Relaxed structures: GaAlB2N4

In GaAlB2N4, every Ga atom was replaced by Sc or In. Each began in the structure of GaAlB2N4, and the atoms and the lattice relaxed within its symmetry.

GaAlB2N4 (Pm), relaxed in r2SCAN (VASP):
{"group": "Pm", "cell": {"a": 4.622, "b": 2.828, "c": 5.038, "beta": 90.15}, "sites": [["Al", "1a", 0.4958, 0, 0.821], ["B", "1b", 0.0039, 0.5, 0.6498], ["B", "1b", 0.5066, 0.5, 0.3522], ["Ga", "1a", 0.0009, 0, 0.1757], ["N", "1a", 0.4165, 0, 0.1905], ["N", "1a", 0.9029, 0, 0.8028], ["N", "1b", 0.3477, 0.5, 0.6283], ["N", "1b", 0.8457, 0.5, 0.3797]]}

GaAlB2N4 (Pm), relaxed in PBEsol (VASP):
{"group": "Pm", "cell": {"a": 4.621, "b": 2.818, "c": 5.038, "beta": 90.11}, "sites": [["Al", "1a", 0.496, 0, 0.8213], ["B", "1b", 0.004, 0.5, 0.6502], ["B", "1b", 0.5059, 0.5, 0.3517], ["Ga", "1a", 0.001, 0, 0.1758], ["N", "1a", 0.4167, 0, 0.1921], ["N", "1a", 0.9049, 0, 0.8024], ["N", "1b", 0.3465, 0.5, 0.6265], ["N", "1b", 0.845, 0.5, 0.3801]]}

GaAlB2N4 (Pm), relaxed in LDA (GPAW):
{"group": "Pm", "cell": {"a": 4.603, "b": 2.804, "c": 5.03, "beta": 90.14}, "sites": [["Al", "1a", 0.4958, 0, 0.8207], ["B", "1b", 0.0035, 0.5, 0.65], ["B", "1b", 0.5065, 0.5, 0.3524], ["Ga", "1a", 0.0012, 0, 0.1752], ["N", "1a", 0.4211, 0, 0.1921], ["N", "1a", 0.9043, 0, 0.7996], ["N", "1b", 0.3452, 0.5, 0.6255], ["N", "1b", 0.8423, 0.5, 0.3846]]}

ScAlB2N4 (Pm), unstable to distortion according to a learned potential, relaxed in r2SCAN (VASP):
{"group": "Pm", "cell": {"a": 4.556, "b": 2.923, "c": 5.318, "beta": 90.52}, "sites": [["Al", "1a", 0.4903, 0, 0.8112], ["B", "1b", 0.0033, 0.5, 0.6504], ["B", "1b", 0.513, 0.5, 0.3587], ["N", "1a", 0.4424, 0, 0.1788], ["N", "1a", 0.9089, 0, 0.795], ["N", "1b", 0.3484, 0.5, 0.6206], ["N", "1b", 0.8375, 0.5, 0.4045], ["Sc", "1a", 0.9761, 0, 0.1808]]}

ScAlB2N4 (Pm), unstable to distortion according to a learned potential, relaxed in LDA (GPAW):
{"group": "Pm", "cell": {"a": 4.505, "b": 2.875, "c": 5.273, "beta": 90.31}, "sites": [["Al", "1a", 0.4895, 0, 0.8125], ["B", "1b", 0.0038, 0.5, 0.6515], ["B", "1b", 0.5109, 0.5, 0.356], ["N", "1a", 0.4422, 0, 0.1812], ["N", "1a", 0.9128, 0, 0.7957], ["N", "1b", 0.348, 0.5, 0.6176], ["N", "1b", 0.8379, 0.5, 0.4044], ["Sc", "1a", 0.9748, 0, 0.1812]]}

InAlB2N4 (Pm), relaxed in LDA (GPAW):
{"group": "Pm", "cell": {"a": 4.711, "b": 2.85, "c": 5.225, "beta": 90.11}, "sites": [["Al", "1a", 0.4958, 0, 0.8144], ["B", "1b", 0.5119, 0.5, 0.359], ["B", "1b", 0.9974, 0.5, 0.6488], ["In", "1a", 0.0025, 0, 0.1716], ["N", "1a", 0.4427, 0, 0.1903], ["N", "1a", 0.8987, 0, 0.7874], ["N", "1b", 0.3399, 0.5, 0.624], ["N", "1b", 0.8311, 0.5, 0.4045]]}

InAlB2N4 (Pm), held on the lattice of GaAlB2N4, relaxed in r2SCAN (VASP):
{"group": "Pm", "cell": {"a": 4.622, "b": 2.828, "c": 5.038, "beta": 90.15}, "sites": [["Al", "1a", 0.4962, 0, 0.8122], ["B", "1b", 0.5113, 0.5, 0.3559], ["B", "1b", 0.996, 0.5, 0.6528], ["In", "1a", 0.0063, 0, 0.1751], ["N", "1a", 0.4463, 0, 0.185], ["N", "1a", 0.8966, 0, 0.7881], ["N", "1b", 0.3385, 0.5, 0.626], ["N", "1b", 0.8287, 0.5, 0.4049]]}

InAlB2N4 (Pm), held on the lattice of GaAlB2N4, relaxed in PBEsol (VASP):
{"group": "Pm", "cell": {"a": 4.621, "b": 2.818, "c": 5.038, "beta": 90.11}, "sites": [["Al", "1a", 0.4963, 0, 0.8127], ["B", "1b", 0.5098, 0.5, 0.3553], ["B", "1b", 0.9968, 0.5, 0.6533], ["In", "1a", 0.0068, 0, 0.1747], ["N", "1a", 0.4466, 0, 0.1869], ["N", "1a", 0.8984, 0, 0.7875], ["N", "1b", 0.3372, 0.5, 0.6242], ["N", "1b", 0.8281, 0.5, 0.4053]]}

InAlB2N4 (Pm), held on the lattice of GaAlB2N4, relaxed in LDA (GPAW):
{"group": "Pm", "cell": {"a": 4.603, "b": 2.804, "c": 5.03, "beta": 90.14}, "sites": [["Al", "1a", 0.4962, 0, 0.8137], ["B", "1b", 0.51, 0.5, 0.3558], ["B", "1b", 0.997, 0.5, 0.6524], ["In", "1a", 0.0062, 0, 0.1741], ["N", "1a", 0.4452, 0, 0.1881], ["N", "1a", 0.8989, 0, 0.7876], ["N", "1b", 0.3376, 0.5, 0.6239], ["N", "1b", 0.829, 0.5, 0.4043]]}
